Crystal record: Nb2CoPd3 (C2)

This crystal was derived from NbPd2 (Immm) by replacing 25% of the Pd by Co in an ordered pattern.

Structure relaxed by PBEsol in our DFT code. Relaxed separately: the machine-learned potential PET-OMat-S and r2SCAN (our DFT code).

Computing times, on virtual CPUs of a shared AMD EPYC server
Method | k-points | One run
PBEsol (our DFT code) | 9×8×9 | 97 s on 1 CPU
r2SCAN (our DFT code) | 9×8×9 | 86 s on 1 CPU
RPA@PBEsol (VASP) | n/a | not given
PET-OMat-S | n/a | under 1 s on 1 CPU
One run is the wall time to compute the 6-atom cell from scratch, at fixed geometry with those k-points, plus any analysis of its bands, orbitals and charges, which differs between methods. The RPA's time for a cell covers about twenty starts of its program, on the primitive cell and several k-meshes, which count as one run.

The properties listed below are for a state with no moment on Co. The density of states is a broadened average over interpolated bands, and can be 20% or more from the value at the Fermi level itself.

The crystal is monoclinic (C2). Its primitive cell in POSCAR format:
Nb2CoPd3
1.0
2.7812 3.8073 0
-2.7724 3.8008 0
-1.3906 -1.9037 4.1523
Nb Co Pd
2 1 3
Direct
0.9929 0 0.9859
0.4993 0.5 0.9986
0.8389 0.5 0.6778
0.3322 0 0.6644
0.6688 0 0.3376
0.1678 0.5 0.3356

Property | PBEsol | PET-OMat-S | r2SCAN
Formation energy (eV/atom) | −0.297 | −0.263 | −0.229
Volume per atom (Å³) | 14.62 | 15.39 | 14.92
Bulk modulus (GPa) | 222 | 175 | 209
Density of states within 0.4 eV of E_F (states/eV per atom) | 0.88 | n/a | 0.80
Shear modulus (GPa) | 75 | 61 | 65
Debye temperature from elasticity (K) | 364 | 330 | 339

It has no band gap in PBEsol, and the states at the Fermi level are mainly Nb d and Co d.

At 0 K, PBEsol finds no imaginary vibration at the zone centre. Its PBEsol energy of mixing from NbPd2 and NbCo2 in the Immm structure is +58 meV/atom. The RPA's numerical error is about 5 meV per atom in a crystal with a clear gap and 15 in one without (40 in a magnetic metal), or at times three times that, so it doesn't resolve smaller differences. Its formation energies count from magnetic elements whose own energies can be 0.1 to 0.2 eV per atom off. In RPA@PBEsol (VASP), at the PBEsol geometry and so with some strain energy, this crystal's formation energy from the elements is −0.311 eV/atom, and its energy of mixing from NbPd2 and NbCo2 in the Immm structure is 27.9 meV/atom.